Relaxed structures: B6P

Films of B6P were cut with (0001) or (10-11) faces. Each has the bulk's composition, and bare surfaces. The in-plane lattice was held at the bulk's, and all atoms relaxed.

The (0001) surface of B6P (R-3m), 7.9 Å film, relaxed in PBE (VASP):
28
Lattice="5.9928 0 0 -2.9964 5.1899 0 0 0 19.734" pbc="T T F"
B 2.201 1.271 6.662
B 3.792 1.271 6.662
B 2.996 2.649 6.662
P 0 3.46 6.828
B 2.996 0.029 7.571
B 1.523 2.581 7.571
B 4.47 2.581 7.571
B 1.572 0.907 8.233
B 4.421 0.907 8.233
B 2.996 3.375 8.233
P 0 0 8.758
B 2.996 0.653 9.281
B 2.064 2.268 9.281
B 3.929 2.268 9.281
B -0.932 2.922 10.453
B 0.932 2.922 10.453
B 0 4.537 10.453
P 0 0 10.976
B 0 1.815 11.501
B -1.425 4.283 11.501
B 1.425 4.283 11.501
B -1.473 2.609 12.163
B 1.473 2.609 12.163
B 0 5.161 12.163
P 2.996 1.73 12.905
B 0 2.541 13.072
B -0.796 3.919 13.072
B 0.796 3.919 13.072
